Relaxed structures: Sn5PbSe8

In Sn5PbSe8, every Sn atom was replaced by Si, Ge, Zr or Hf. Each began in the structure of Sn5PbSe8, and the atoms and the lattice relaxed within its symmetry.

Sn5PbSe8 (C2/m), relaxed in r2SCAN+rVV10:
{"group": "C2/m", "cell": {"a": 26.267, "b": 4.046, "c": 7.035, "beta": 94.81}, "sites": [["Pb", "2a", 0, 0, 0], ["Se", "4i", 0.0662, 0, 0.68], ["Se", "4i", 0.0688, 0.5, 0.1988], ["Se", "4i", 0.1952, 0, 0.0653], ["Se", "4i", 0.1959, 0.5, 0.5666], ["Sn", "2d", 0, 0.5, 0.5], ["Sn", "4i", 0.1394, 0.5, 0.8813], ["Sn", "4i", 0.1404, 0, 0.382]]}

PbSi5Se8 (C2/m), unstable to distortion according to a learned potential, relaxed in rVV10:
{"group": "C2/m", "cell": {"a": 28.377, "b": 3.625, "c": 6.255, "beta": 101.56}, "sites": [["Pb", "2a", 0, 0, 0], ["Se", "4i", 0.0828, 0, 0.6051], ["Se", "4i", 0.0906, 0.5, 0.1062], ["Se", "4i", 0.1929, 0, 0.3694], ["Se", "4i", 0.1939, 0.5, 0.8636], ["Si", "2d", 0, 0.5, 0.5], ["Si", "4i", 0.1417, 0.5, 0.4829], ["Si", "4i", 0.1441, 0, 0.9853]]}

PbGe5Se8 (C2/m), relaxed in rVV10:
{"group": "C2/m", "cell": {"a": 25.561, "b": 3.95, "c": 6.845, "beta": 94.75}, "sites": [["Ge", "2d", 0, 0.5, 0.5], ["Ge", "4i", 0.1415, 0.5, 0.8826], ["Ge", "4i", 0.144, 0, 0.3845], ["Pb", "2a", 0, 0, 0], ["Se", "4i", 0.0679, 0, 0.6725], ["Se", "4i", 0.0721, 0.5, 0.2071], ["Se", "4i", 0.1966, 0, 0.0637], ["Se", "4i", 0.1981, 0.5, 0.5696]]}

Zr5PbSe8 (C2/m), relaxed in rVV10:
{"group": "C2/m", "cell": {"a": 28.283, "b": 3.713, "c": 6.539, "beta": 95.12}, "sites": [["Pb", "2a", 0, 0, 0], ["Se", "4i", 0.0737, 0, 0.677], ["Se", "4i", 0.0781, 0.5, 0.208], ["Se", "4i", 0.1952, 0.5, 0.9072], ["Se", "4i", 0.197, 0, 0.4043], ["Zr", "2d", 0, 0.5, 0.5], ["Zr", "4i", 0.1383, 0, 0.0568], ["Zr", "4i", 0.1395, 0.5, 0.5523]]}

Hf5PbSe8 (C2/m), relaxed in rVV10:
{"group": "C2/m", "cell": {"a": 28.692, "b": 3.663, "c": 6.445, "beta": 95.55}, "sites": [["Hf", "2d", 0, 0.5, 0.5], ["Hf", "4i", 0.1393, 0, 0.0482], ["Hf", "4i", 0.1404, 0.5, 0.5438], ["Pb", "2a", 0, 0, 0], ["Se", "4i", 0.0761, 0, 0.6721], ["Se", "4i", 0.0809, 0.5, 0.1964], ["Se", "4i", 0.1955, 0.5, 0.901], ["Se", "4i", 0.1969, 0, 0.3999]]}

PbGe5Se8 (C2/m), held on the lattice of Sn5PbSe8, relaxed in r2SCAN+rVV10:
{"group": "C2/m", "cell": {"a": 26.254, "b": 4.047, "c": 7.035, "beta": 94.81}, "sites": [["Ge", "2d", 0, 0.5, 0.5], ["Ge", "4i", 0.1326, 0, 0.4478], ["Ge", "4i", 0.136, 0.5, 0.9506], ["Pb", "2a", 0, 0, 0], ["Se", "4i", 0.0581, 0, 0.6759], ["Se", "4i", 0.0622, 0.5, 0.226], ["Se", "4i", 0.1799, 0.5, 0.6309], ["Se", "4i", 0.1841, 0, 0.1088]]}

PbGe5Se8 (C2/m), held on the lattice of Sn5PbSe8, relaxed in rVV10:
{"group": "C2/m", "cell": {"a": 26.304, "b": 4.155, "c": 7.243, "beta": 96.05}, "sites": [["Ge", "2d", 0, 0.5, 0.5], ["Ge", "4i", 0.139, 0, 0.4713], ["Ge", "4i", 0.1417, 0.5, 0.9711], ["Pb", "2a", 0, 0, 0], ["Se", "4i", 0.0603, 0, 0.6815], ["Se", "4i", 0.0642, 0.5, 0.2281], ["Se", "4i", 0.1875, 0.5, 0.6562], ["Se", "4i", 0.1913, 0, 0.1296]]}
